Relaxed structures: Cu2GeTe3

A uniaxial stress strained Cu2GeTe3 along [001]. Positive strain is tensile. The atoms and the rest of the lattice relaxed, so that the only stress is the imposed one.

Cu2GeTe3 (Imm2), relaxed in HISS (our DFT code):
{"group": "Imm2", "cell": {"a": 4.242, "b": 12.644, "c": 5.982}, "sites": [["Cu", "4d", 0, 0.3331, 0.0006], ["Ge", "2a", 0, 0, 0.0294], ["Te", "2b", 0, 0.5, 0.2543], ["Te", "4d", 0, 0.1699, 0.2609]]}

Cu2GeTe3 (Imm2), relaxed in LDA (CP2K):
{"group": "Imm2", "cell": {"a": 4.256, "b": 12.509, "c": 5.851}, "sites": [["Cu", "4d", 0, 0.3324, 0.9994], ["Ge", "2a", 0, 0, 0.976], ["Te", "2b", 0, 0.5, 0.7568], ["Te", "4d", 0, 0.1737, 0.7308]]}

Cu2GeTe3 (Imm2), -0.75% uniaxial strain along [001], relaxed in r2SCAN (our DFT code):
{"group": "Imm2", "cell": {"a": 4.304, "b": 12.674, "c": 5.887}, "sites": [["Cu", "4d", 0, 0.3324, 0.9991], ["Ge", "2a", 0, 0, 0.9755], ["Te", "2b", 0, 0.5, 0.7552], ["Te", "4d", 0, 0.1726, 0.7321]]}

Cu2GeTe3 (Imm2), -0.75% uniaxial strain along [001], relaxed in PBEsol (our DFT code):
{"group": "Imm2", "cell": {"a": 4.282, "b": 12.58, "c": 5.821}, "sites": [["Cu", "4d", 0, 0.3324, 0.0005], ["Ge", "2a", 0, 0, 0.0235], ["Te", "2b", 0, 0.5, 0.2416], ["Te", "4d", 0, 0.174, 0.2703]]}

Cu2GeTe3 (Imm2), -0.75% uniaxial strain along [001], relaxed in r2SCAN+SOC (our DFT code):
{"group": "Imm2", "cell": {"a": 4.31, "b": 12.679, "c": 5.887}, "sites": [["Cu", "4d", 0, 0.3324, 0.0007], ["Ge", "2a", 0, 0, 0.0244], ["Te", "2b", 0, 0.5, 0.2443], ["Te", "4d", 0, 0.1727, 0.2684]]}

Cu2GeTe3 (Imm2), -0.75% uniaxial strain along [001], relaxed in HSE06 (our DFT code):
{"group": "Imm2", "cell": {"a": 4.288, "b": 12.719, "c": 5.943}, "sites": [["Cu", "4d", 0, 0.3328, 0.0002], ["Ge", "2a", 0, 0, 0.0284], ["Te", "2b", 0, 0.5, 0.251], ["Te", "4d", 0, 0.1707, 0.2635]]}

Cu2GeTe3 (Imm2), -0.75% uniaxial strain along [001], relaxed in HISS (our DFT code):
{"group": "Imm2", "cell": {"a": 4.257, "b": 12.673, "c": 5.934}, "sites": [["Cu", "4d", 0, 0.333, 0.0006], ["Ge", "2a", 0, 0, 0.029], ["Te", "2b", 0, 0.5, 0.2535], ["Te", "4d", 0, 0.1698, 0.2616]]}

Cu2GeTe3 (Imm2), -1.5% uniaxial strain along [001], relaxed in r2SCAN (our DFT code):
{"group": "Imm2", "cell": {"a": 4.32, "b": 12.699, "c": 5.843}, "sites": [["Cu", "4d", 0, 0.3324, 0.9993], ["Ge", "2a", 0, 0, 0.9758], ["Te", "2b", 0, 0.5, 0.7555], ["Te", "4d", 0, 0.1724, 0.7316]]}

Cu2GeTe3 (Imm2), -1.5% uniaxial strain along [001], relaxed in PBEsol (our DFT code):
{"group": "Imm2", "cell": {"a": 4.297, "b": 12.606, "c": 5.777}, "sites": [["Cu", "4d", 0, 0.3324, 0.9997], ["Ge", "2a", 0, 0, 0.9768], ["Te", "2b", 0, 0.5, 0.7586], ["Te", "4d", 0, 0.1739, 0.7292]]}

Cu2GeTe3 (Imm2), -1.5% uniaxial strain along [001], relaxed in r2SCAN+SOC (our DFT code):
{"group": "Imm2", "cell": {"a": 4.326, "b": 12.705, "c": 5.842}, "sites": [["Cu", "4d", 0, 0.3324, 0.0005], ["Ge", "2a", 0, 0, 0.024], ["Te", "2b", 0, 0.5, 0.2441], ["Te", "4d", 0, 0.1726, 0.2689]]}

Cu2GeTe3 (Imm2), -1.5% uniaxial strain along [001], relaxed in HSE06 (our DFT code):
{"group": "Imm2", "cell": {"a": 4.302, "b": 12.748, "c": 5.898}, "sites": [["Cu", "4d", 0, 0.3327, 0.0001], ["Ge", "2a", 0, 0, 0.0282], ["Te", "2b", 0, 0.5, 0.2504], ["Te", "4d", 0, 0.1706, 0.264]]}

Cu2GeTe3 (Imm2), -1.5% uniaxial strain along [001], relaxed in HISS (our DFT code):
{"group": "Imm2", "cell": {"a": 4.27, "b": 12.701, "c": 5.889}, "sites": [["Cu", "4d", 0, 0.3329, 0.0005], ["Ge", "2a", 0, 0, 0.0288], ["Te", "2b", 0, 0.5, 0.2528], ["Te", "4d", 0, 0.1697, 0.2621]]}

Cu2GeTe3 (Imm2), -2.25% uniaxial strain along [001], relaxed in r2SCAN (our DFT code):
{"group": "Imm2", "cell": {"a": 4.336, "b": 12.724, "c": 5.798}, "sites": [["Cu", "4d", 0, 0.3324, 0.9996], ["Ge", "2a", 0, 0, 0.9762], ["Te", "2b", 0, 0.5, 0.7557], ["Te", "4d", 0, 0.1723, 0.7311]]}

Cu2GeTe3 (Imm2), -2.25% uniaxial strain along [001], relaxed in PBEsol (our DFT code):
{"group": "Imm2", "cell": {"a": 4.313, "b": 12.633, "c": 5.733}, "sites": [["Cu", "4d", 0, 0.3324, 0.0001], ["Ge", "2a", 0, 0, 0.0228], ["Te", "2b", 0, 0.5, 0.2412], ["Te", "4d", 0, 0.1737, 0.2713]]}

Cu2GeTe3 (Imm2), -2.25% uniaxial strain along [001], relaxed in r2SCAN+SOC (our DFT code):
{"group": "Imm2", "cell": {"a": 4.341, "b": 12.731, "c": 5.798}, "sites": [["Cu", "4d", 0, 0.3324, 0.9998], ["Ge", "2a", 0, 0, 0.9764], ["Te", "2b", 0, 0.5, 0.7561], ["Te", "4d", 0, 0.1725, 0.7306]]}

Cu2GeTe3 (Imm2), -2.25% uniaxial strain along [001], relaxed in HSE06 (our DFT code):
{"group": "Imm2", "cell": {"a": 4.316, "b": 12.776, "c": 5.853}, "sites": [["Cu", "4d", 0, 0.3326, 0], ["Ge", "2a", 0, 0, 0.0279], ["Te", "2b", 0, 0.5, 0.2499], ["Te", "4d", 0, 0.1705, 0.2645]]}

Cu2GeTe3 (Imm2), -2.25% uniaxial strain along [001], relaxed in HISS (our DFT code):
{"group": "Imm2", "cell": {"a": 4.284, "b": 12.73, "c": 5.844}, "sites": [["Cu", "4d", 0, 0.3328, 0.9996], ["Ge", "2a", 0, 0, 0.9714], ["Te", "2b", 0, 0.5, 0.7478], ["Te", "4d", 0, 0.1696, 0.7374]]}

Cu2GeTe3 (Imm2), -2.25% uniaxial strain along [001], relaxed in LDA (CP2K):
{"group": "Imm2", "cell": {"a": 4.304, "b": 12.585, "c": 5.719}, "sites": [["Cu", "4d", 0, 0.3324, 0.9999], ["Ge", "2a", 0, 0, 0.0228], ["Te", "2b", 0, 0.5, 0.2427], ["Te", "4d", 0, 0.1733, 0.2708]]}

Cu2GeTe3 (Imm2), -2.25% uniaxial strain along [001], other dimensions held, relaxed in r2SCAN (our DFT code):
{"group": "Imm2", "cell": {"a": 4.288, "b": 12.651, "c": 5.798}, "sites": [["Cu", "4d", 0, 0.3325, 0.9991], ["Ge", "2a", 0, 0, 0.9755], ["Te", "2b", 0, 0.5, 0.7561], ["Te", "4d", 0, 0.1726, 0.7318]]}

Cu2GeTe3 (Imm2), -2.25% uniaxial strain along [001], other dimensions held, relaxed in PBEsol (our DFT code):
{"group": "Imm2", "cell": {"a": 4.266, "b": 12.555, "c": 5.733}, "sites": [["Cu", "4d", 0, 0.3325, 0.0005], ["Ge", "2a", 0, 0, 0.0236], ["Te", "2b", 0, 0.5, 0.2411], ["Te", "4d", 0, 0.174, 0.2706]]}

Cu2GeTe3 (Imm2), -2.25% uniaxial strain along [001], other dimensions held, relaxed in r2SCAN+SOC (our DFT code):
{"group": "Imm2", "cell": {"a": 4.295, "b": 12.654, "c": 5.798}, "sites": [["Cu", "4d", 0, 0.3325, 0.0007], ["Ge", "2a", 0, 0, 0.0243], ["Te", "2b", 0, 0.5, 0.2436], ["Te", "4d", 0, 0.1728, 0.2688]]}

Cu2GeTe3 (Imm2), -2.25% uniaxial strain along [001], other dimensions held, relaxed in HSE06 (our DFT code):
{"group": "Imm2", "cell": {"a": 4.274, "b": 12.691, "c": 5.853}, "sites": [["Cu", "4d", 0, 0.3328, 0.9995], ["Ge", "2a", 0, 0, 0.9719], ["Te", "2b", 0, 0.5, 0.7506], ["Te", "4d", 0, 0.1709, 0.7358]]}

Cu2GeTe3 (Imm2), -2.25% uniaxial strain along [001], other dimensions held, relaxed in HISS (our DFT code):
{"group": "Imm2", "cell": {"a": 4.245, "b": 12.643, "c": 5.844}, "sites": [["Cu", "4d", 0, 0.333, 0.0008], ["Ge", "2a", 0, 0, 0.0288], ["Te", "2b", 0, 0.5, 0.2518], ["Te", "4d", 0, 0.17, 0.2623]]}
